Relaxed structures: Pb3SnTe4

In Pb3SnTe4, one Te atom in 16 (next to 4 Pb and 2 Sn) was replaced by As or Se. All runs used one cell of 32 atoms, in which the atoms and the lattice relaxed.

Pb3SnTe4 (Cmmm), relaxed in r2SCAN:
{"group": "Cmmm", "cell": {"a": 9.191, "b": 12.988, "c": 4.59}, "sites": [["Pb", "2d", 0, 0, 0.5], ["Pb", "4e", 0.25, 0.25, 0], ["Sn", "2c", 0, 0.5, 0.5], ["Te", "4g", 0.2447, 0.5, 0], ["Te", "4j", 0, 0.2527, 0.5]]}

Pb3SnTe4 (Cmmm), relaxed in HSE06:
{"group": "Cmmm", "cell": {"a": 9.161, "b": 12.956, "c": 4.581}, "sites": [["Pb", "2d", 0, 0, 0.5], ["Pb", "4e", 0.25, 0.25, 0], ["Sn", "2c", 0, 0.5, 0.5], ["Te", "4g", 0.2447, 0.5, 0], ["Te", "4j", 0, 0.2527, 0.5]]}

As substituting for Te (next to 4 Pb and 2 Sn) in Pb3SnTe4 (Cmmm), 1 in 16, relaxed in r2SCAN:
{"group": "Imm2", "cell": {"a": 12.931, "b": 18.353, "c": 9.08}, "sites": [["As", "2a", 0, 0, 0.7414], ["Pb", "4c", 0.2361, 0, 0.7499], ["Pb", "4c", 0.2484, 0.5, 0.7503], ["Pb", "4d", 0, 0.1206, 0.9909], ["Pb", "4d", 0, 0.3722, 0.0071], ["Pb", "8e", 0.248, 0.2492, 0.2499], ["Sn", "4d", 0, 0.1124, 0.5245], ["Sn", "4d", 0, 0.3763, 0.4954], ["Te", "2a", 0, 0, 0.2567], ["Te", "2b", 0, 0.5, 0.2539], ["Te", "2b", 0, 0.5, 0.7382], ["Te", "4d", 0, 0.2479, 0.2502], ["Te", "4d", 0, 0.2494, 0.7423], ["Te", "8e", 0.2468, 0.1247, 0.4991], ["Te", "8e", 0.247, 0.375, 0.4981]]}

As substituting for Te (next to 4 Pb and 2 Sn) in Pb3SnTe4 (Cmmm), 1 in 16, relaxed in PBEsol:
{"group": "Imm2", "cell": {"a": 12.762, "b": 18.126, "c": 8.931}, "sites": [["As", "2a", 0, 0, 0.7421], ["Pb", "4c", 0.2368, 0, 0.7494], ["Pb", "4c", 0.2483, 0.5, 0.7497], ["Pb", "4d", 0, 0.1178, 0.9856], ["Pb", "4d", 0, 0.3732, 0.0057], ["Pb", "8e", 0.2482, 0.2494, 0.2494], ["Sn", "4d", 0, 0.1154, 0.5185], ["Sn", "4d", 0, 0.3743, 0.4944], ["Te", "2a", 0, 0, 0.2566], ["Te", "2b", 0, 0.5, 0.2552], ["Te", "2b", 0, 0.5, 0.7439], ["Te", "4d", 0, 0.2461, 0.256], ["Te", "4d", 0, 0.2498, 0.7433], ["Te", "8e", 0.2469, 0.375, 0.4995], ["Te", "8e", 0.2471, 0.1249, 0.5003]]}

As substituting for Te (next to 4 Pb and 2 Sn) in Pb3SnTe4 (Cmmm), 1 in 16, relaxed in HSE06:
{"group": "Imm2", "cell": {"a": 12.879, "b": 18.24, "c": 9.096}, "sites": [["As", "2a", 0, 0, 0.7422], ["Pb", "4c", 0.2368, 0, 0.7499], ["Pb", "4c", 0.2487, 0.5, 0.7494], ["Pb", "4d", 0, 0.1215, 0.9945], ["Pb", "4d", 0, 0.3724, 0.0085], ["Pb", "8e", 0.2481, 0.2493, 0.2494], ["Sn", "4d", 0, 0.1121, 0.527], ["Sn", "4d", 0, 0.3761, 0.4968], ["Te", "2a", 0, 0, 0.2568], ["Te", "2b", 0, 0.5, 0.2527], ["Te", "2b", 0, 0.5, 0.7369], ["Te", "4d", 0, 0.2479, 0.2494], ["Te", "4d", 0, 0.2489, 0.7415], ["Te", "8e", 0.2465, 0.1247, 0.498], ["Te", "8e", 0.2468, 0.3749, 0.4969]]}

Se substituting for Te (next to 4 Pb and 2 Sn) in Pb3SnTe4 (Cmmm), 1 in 16, relaxed in r2SCAN (doubtful: the cells may differ in a second way, such as a distortion that only some of them made, so their differences needn't come from the stated change):
{"group": "Imm2", "cell": {"a": 12.951, "b": 18.271, "c": 9.241}, "sites": [["Pb", "4c", 0.2455, 0, 0.7523], ["Pb", "4c", 0.2496, 0, 0.2533], ["Pb", "4d", 0, 0.1253, 0.0089], ["Pb", "4d", 0, 0.3733, 0.0121], ["Pb", "8e", 0.2493, 0.2497, 0.253], ["Se", "2a", 0, 0, 0.7267], ["Sn", "4d", 0, 0.1171, 0.5203], ["Sn", "4d", 0, 0.3755, 0.5095], ["Te", "2a", 0, 0, 0.2472], ["Te", "2b", 0, 0.5, 0.2477], ["Te", "2b", 0, 0.5, 0.7347], ["Te", "4d", 0, 0.2472, 0.2451], ["Te", "4d", 0, 0.2493, 0.7367], ["Te", "8e", 0.2472, 0.3751, 0.4937], ["Te", "8e", 0.2475, 0.1247, 0.4951]]}

Se substituting for Te (next to 4 Pb and 2 Sn) in Pb3SnTe4 (Cmmm), 1 in 16, relaxed in PBEsol:
{"group": "Imm2", "cell": {"a": 12.766, "b": 18.046, "c": 9.037}, "sites": [["Pb", "4c", 0.2427, 0, 0.7499], ["Pb", "4c", 0.2498, 0.5, 0.7501], ["Pb", "4d", 0, 0.1217, 0.9943], ["Pb", "4d", 0, 0.374, 0.0037], ["Pb", "8e", 0.2493, 0.2496, 0.2499], ["Se", "2a", 0, 0, 0.7418], ["Sn", "4d", 0, 0.1204, 0.5096], ["Sn", "4d", 0, 0.3747, 0.4993], ["Te", "2a", 0, 0, 0.2547], ["Te", "2b", 0, 0.5, 0.2548], ["Te", "2b", 0, 0.5, 0.7437], ["Te", "4d", 0, 0.2453, 0.2546], ["Te", "4d", 0, 0.2498, 0.7439], ["Te", "8e", 0.2469, 0.3751, 0.4987], ["Te", "8e", 0.2475, 0.1249, 0.5]]}

Se substituting for Te (next to 4 Pb and 2 Sn) in Pb3SnTe4 (Cmmm), 1 in 16, relaxed in HSE06 (doubtful: the cells may differ in a second way, such as a distortion that only some of them made, so their differences needn't come from the stated change):
{"group": "Imm2", "cell": {"a": 12.919, "b": 18.23, "c": 9.203}, "sites": [["Pb", "4c", 0.2454, 0, 0.7517], ["Pb", "4c", 0.2497, 0, 0.2528], ["Pb", "4d", 0, 0.1253, 0.0076], ["Pb", "4d", 0, 0.3733, 0.0112], ["Pb", "8e", 0.2494, 0.2497, 0.2526], ["Se", "2a", 0, 0, 0.7274], ["Sn", "4d", 0, 0.1173, 0.519], ["Sn", "4d", 0, 0.3755, 0.5084], ["Te", "2a", 0, 0, 0.2479], ["Te", "2b", 0, 0.5, 0.2484], ["Te", "2b", 0, 0.5, 0.7357], ["Te", "4d", 0, 0.2472, 0.2462], ["Te", "4d", 0, 0.2494, 0.7376], ["Te", "8e", 0.2472, 0.3751, 0.4945], ["Te", "8e", 0.2476, 0.1248, 0.4958]]}
